Relaxed structures: Y2ZrInC

In Y2ZrInC, one In atom in 6 was replaced by Zn, Ag or Cd. All runs used one cell of 30 atoms, in which the atoms and the lattice relaxed.

Y2ZrInC (P4/mmm), relaxed in r2SCAN (VASP):
{"group": "P4/mmm", "cell": {"a": 4.879, "c": 4.626}, "sites": [["C", "1b", 0, 0, 0.5], ["In", "1c", 0.5, 0.5, 0], ["Y", "2e", 0, 0.5, 0.5], ["Zr", "1a", 0, 0, 0]]}

Y2ZrInC (P4/mmm), relaxed in PBEsol (GPAW):
{"group": "P4/mmm", "cell": {"a": 4.817, "c": 4.579}, "sites": [["C", "1b", 0, 0, 0.5], ["In", "1c", 0.5, 0.5, 0], ["Y", "2e", 0, 0.5, 0.5], ["Zr", "1a", 0, 0, 0]]}

Zn substituting for In in Y2ZrInC (P4/mmm), 1 in 6, relaxed in r2SCAN (VASP):
{"group": "C2/m", "cell": {"a": 13.426, "b": 9.745, "c": 10.442, "beta": 105.64}, "sites": [["C", "4f", 0.25, 0.25, 0.5], ["C", "8j", 0.0835, 0.2501, 0.8333], ["In", "2c", 0, 0, 0.5], ["In", "4i", 0.1661, 0, 0.1669], ["In", "4i", 0.1661, 0.5, 0.1662], ["Y", "4e", 0.25, 0.25, 0], ["Y", "4i", 0.0829, 0.5, 0.8294], ["Y", "4i", 0.0829, 0, 0.8328], ["Y", "4i", 0.248, 0.5, 0.5006], ["Y", "8j", 0.0824, 0.2527, 0.3352], ["Zn", "2d", 0, 0.5, 0.5], ["Zr", "4g", 0, 0.2506, 0], ["Zr", "8j", 0.1665, 0.2507, 0.6662]]}

Zn substituting for In in Y2ZrInC (P4/mmm), 1 in 6, relaxed in PBEsol (GPAW):
{"group": "C2/m", "cell": {"a": 13.274, "b": 9.623, "c": 10.333, "beta": 105.78}, "sites": [["C", "4f", 0.25, 0.25, 0.5], ["C", "8j", 0.0834, 0.25, 0.8333], ["In", "2c", 0, 0, 0.5], ["In", "4i", 0.166, 0, 0.1668], ["In", "4i", 0.1662, 0.5, 0.1661], ["Y", "4e", 0.25, 0.25, 0], ["Y", "4i", 0.0828, 0.5, 0.8298], ["Y", "4i", 0.0831, 0, 0.8325], ["Y", "4i", 0.2484, 0.5, 0.5003], ["Y", "8j", 0.0825, 0.2526, 0.3351], ["Zn", "2d", 0, 0.5, 0.5], ["Zr", "4g", 0, 0.2502, 0], ["Zr", "8j", 0.1663, 0.2513, 0.666]]}

Ag substituting for In in Y2ZrInC (P4/mmm), 1 in 6, relaxed in r2SCAN (VASP):
{"group": "C2/m", "cell": {"a": 13.423, "b": 9.765, "c": 10.42, "beta": 105.21}, "sites": [["Ag", "2d", 0, 0.5, 0.5], ["C", "4f", 0.25, 0.25, 0.5], ["C", "8j", 0.0841, 0.2499, 0.8337], ["In", "2c", 0, 0, 0.5], ["In", "4i", 0.1652, 0.5, 0.1664], ["In", "4i", 0.1654, 0, 0.1663], ["Y", "4e", 0.25, 0.25, 0], ["Y", "4i", 0.0791, 0, 0.84], ["Y", "4i", 0.0869, 0.5, 0.8194], ["Y", "4i", 0.2427, 0.5, 0.5097], ["Y", "8j", 0.0815, 0.2522, 0.3363], ["Zr", "4g", 0, 0.2661, 0], ["Zr", "8j", 0.169, 0.233, 0.6681]]}

Ag substituting for In in Y2ZrInC (P4/mmm), 1 in 6, relaxed in PBEsol (GPAW):
{"group": "C2/m", "cell": {"a": 13.263, "b": 9.646, "c": 10.292, "beta": 105.11}, "sites": [["Ag", "2d", 0, 0.5, 0.5], ["C", "4f", 0.25, 0.25, 0.5], ["C", "8j", 0.0842, 0.25, 0.8336], ["In", "2c", 0, 0, 0.5], ["In", "4i", 0.1645, 0.5, 0.1659], ["In", "4i", 0.1649, 0, 0.1661], ["Y", "4e", 0.25, 0.25, 0], ["Y", "4i", 0.0787, 0, 0.8414], ["Y", "4i", 0.0885, 0.5, 0.8177], ["Y", "4i", 0.2417, 0.5, 0.5121], ["Y", "8j", 0.081, 0.2515, 0.3368], ["Zr", "4g", 0, 0.2691, 0], ["Zr", "8j", 0.1702, 0.2285, 0.6691]]}

Cd substituting for In in Y2ZrInC (P4/mmm), 1 in 6, relaxed in r2SCAN (VASP):
{"group": "C2/m", "cell": {"a": 13.45, "b": 9.762, "c": 10.461, "beta": 105.64}, "sites": [["C", "4f", 0.25, 0.25, 0.5], ["C", "8j", 0.0835, 0.25, 0.8335], ["Cd", "2d", 0, 0.5, 0.5], ["In", "2c", 0, 0, 0.5], ["In", "4i", 0.1664, 0.5, 0.1666], ["In", "4i", 0.1664, 0, 0.1666], ["Y", "4e", 0.25, 0.25, 0], ["Y", "4i", 0.0829, 0, 0.8334], ["Y", "4i", 0.0834, 0.5, 0.8318], ["Y", "4i", 0.2493, 0.5, 0.5007], ["Y", "8j", 0.0831, 0.2508, 0.3337], ["Zr", "4g", 0, 0.251, 0], ["Zr", "8j", 0.1666, 0.2491, 0.6665]]}

Cd substituting for In in Y2ZrInC (P4/mmm), 1 in 6, relaxed in PBEsol (GPAW):
{"group": "C2/m", "cell": {"a": 13.295, "b": 9.638, "c": 10.35, "beta": 105.78}, "sites": [["C", "4f", 0.25, 0.25, 0.5], ["C", "8j", 0.0835, 0.25, 0.8335], ["Cd", "2d", 0, 0.5, 0.5], ["In", "2c", 0, 0, 0.5], ["In", "4i", 0.1664, 0, 0.1666], ["In", "4i", 0.1664, 0.5, 0.1666], ["Y", "4e", 0.25, 0.25, 0], ["Y", "4i", 0.0831, 0.5, 0.8325], ["Y", "4i", 0.0833, 0, 0.8327], ["Y", "4i", 0.2497, 0.5, 0.5001], ["Y", "8j", 0.0832, 0.2508, 0.3336], ["Zr", "4g", 0, 0.2497, 0], ["Zr", "8j", 0.1664, 0.2504, 0.6663]]}
